Relaxed structures: Hf2ZrRuN4

Biaxial strain was applied to Hf2ZrRuN4 in the (001) plane. Positive strain is tensile. Indices refer to the conventional cell of the ordered crystal (Pmmm). On the tetragonal axes of the simpler crystal in which Zr and Ru aren't told apart, (001) is of the type {100}. The atoms and the rest of the lattice relaxed, so that the only stress is the imposed one.

Hf2ZrRuN4 (Pmmm), unstable to distortion according to a learned potential, relaxed in r2SCAN (VASP):
{"group": "Pmmm", "cell": {"a": 3.212, "b": 4.536, "c": 6.192}, "sites": [["Hf", "2q", 0, 0, 0.2405], ["N", "1b", 0.5, 0, 0], ["N", "1d", 0.5, 0, 0.5], ["N", "2r", 0, 0.5, 0.2456], ["Ru", "1f", 0.5, 0.5, 0], ["Zr", "1h", 0.5, 0.5, 0.5]]}

Hf2ZrRuN4 (Pmmm), -1.6% biaxial strain in the (001) plane, relaxed in r2SCAN (VASP):
{"group": "Pmmm", "cell": {"a": 3.16, "b": 4.463, "c": 6.272}, "sites": [["Hf", "2q", 0, 0, 0.2399], ["N", "1b", 0.5, 0, 0], ["N", "1d", 0.5, 0, 0.5], ["N", "2r", 0, 0.5, 0.2456], ["Ru", "1f", 0.5, 0.5, 0], ["Zr", "1h", 0.5, 0.5, 0.5]]}

Hf2ZrRuN4 (Pmmm), -1.6% biaxial strain in the (001) plane, relaxed in PBE (VASP):
{"group": "Pmmm", "cell": {"a": 3.173, "b": 4.489, "c": 6.278}, "sites": [["Hf", "2q", 0, 0, 0.2401], ["N", "1b", 0.5, 0, 0], ["N", "1d", 0.5, 0, 0.5], ["N", "2r", 0, 0.5, 0.2439], ["Ru", "1f", 0.5, 0.5, 0], ["Zr", "1h", 0.5, 0.5, 0.5]]}

Hf2ZrRuN4 (Pmmm), -0.8% biaxial strain in the (001) plane, relaxed in r2SCAN (VASP):
{"group": "Pmmm", "cell": {"a": 3.186, "b": 4.499, "c": 6.231}, "sites": [["Hf", "2q", 0, 0, 0.2402], ["N", "1b", 0.5, 0, 0], ["N", "1d", 0.5, 0, 0.5], ["N", "2r", 0, 0.5, 0.2456], ["Ru", "1f", 0.5, 0.5, 0], ["Zr", "1h", 0.5, 0.5, 0.5]]}

Hf2ZrRuN4 (Pmmm), -0.8% biaxial strain in the (001) plane, relaxed in PBE (VASP):
{"group": "Pmmm", "cell": {"a": 3.199, "b": 4.525, "c": 6.236}, "sites": [["Hf", "2q", 0, 0, 0.2406], ["N", "1b", 0.5, 0, 0], ["N", "1d", 0.5, 0, 0.5], ["N", "2r", 0, 0.5, 0.2438], ["Ru", "1f", 0.5, 0.5, 0], ["Zr", "1h", 0.5, 0.5, 0.5]]}

Hf2ZrRuN4 (Pmmm), +0.8% biaxial strain in the (001) plane, relaxed in r2SCAN (VASP):
{"group": "Pmmm", "cell": {"a": 3.238, "b": 4.572, "c": 6.154}, "sites": [["Hf", "2q", 0, 0, 0.2408], ["N", "1b", 0.5, 0, 0], ["N", "1d", 0.5, 0, 0.5], ["N", "2r", 0, 0.5, 0.2457], ["Ru", "1f", 0.5, 0.5, 0], ["Zr", "1h", 0.5, 0.5, 0.5]]}

Hf2ZrRuN4 (Pmmm), +0.8% biaxial strain in the (001) plane, relaxed in PBE (VASP):
{"group": "Pmmm", "cell": {"a": 3.251, "b": 4.598, "c": 6.16}, "sites": [["Hf", "2q", 0, 0, 0.2413], ["N", "1b", 0.5, 0, 0], ["N", "1d", 0.5, 0, 0.5], ["N", "2r", 0, 0.5, 0.2437], ["Ru", "1f", 0.5, 0.5, 0], ["Zr", "1h", 0.5, 0.5, 0.5]]}

Hf2ZrRuN4 (Pmmm), +1.6% biaxial strain in the (001) plane, relaxed in r2SCAN (VASP):
{"group": "Pmmm", "cell": {"a": 3.263, "b": 4.608, "c": 6.118}, "sites": [["Hf", "2q", 0, 0, 0.2411], ["N", "1b", 0.5, 0, 0], ["N", "1d", 0.5, 0, 0.5], ["N", "2r", 0, 0.5, 0.2458], ["Ru", "1f", 0.5, 0.5, 0], ["Zr", "1h", 0.5, 0.5, 0.5]]}

Hf2ZrRuN4 (Pmmm), +1.6% biaxial strain in the (001) plane, relaxed in PBE (VASP):
{"group": "Pmmm", "cell": {"a": 3.276, "b": 4.635, "c": 6.124}, "sites": [["Hf", "2q", 0, 0, 0.2416], ["N", "1b", 0.5, 0, 0], ["N", "1d", 0.5, 0, 0.5], ["N", "2r", 0, 0.5, 0.2438], ["Ru", "1f", 0.5, 0.5, 0], ["Zr", "1h", 0.5, 0.5, 0.5]]}

Hf2ZrRuN4 (Pmmm), +1.6% biaxial strain in the (001) plane, other dimensions held, relaxed in r2SCAN (VASP):
{"group": "Pmmm", "cell": {"a": 3.263, "b": 4.608, "c": 6.192}, "sites": [["Hf", "2q", 0, 0, 0.2403], ["N", "1b", 0.5, 0, 0], ["N", "1d", 0.5, 0, 0.5], ["N", "2r", 0, 0.5, 0.2465], ["Ru", "1f", 0.5, 0.5, 0], ["Zr", "1h", 0.5, 0.5, 0.5]]}

Hf2ZrRuN4 (Pmmm), +1.6% biaxial strain in the (001) plane, other dimensions held, relaxed in PBE (VASP):
{"group": "Pmmm", "cell": {"a": 3.276, "b": 4.635, "c": 6.197}, "sites": [["Hf", "2q", 0, 0, 0.2408], ["N", "1b", 0.5, 0, 0], ["N", "1d", 0.5, 0, 0.5], ["N", "2r", 0, 0.5, 0.2444], ["Ru", "1f", 0.5, 0.5, 0], ["Zr", "1h", 0.5, 0.5, 0.5]]}
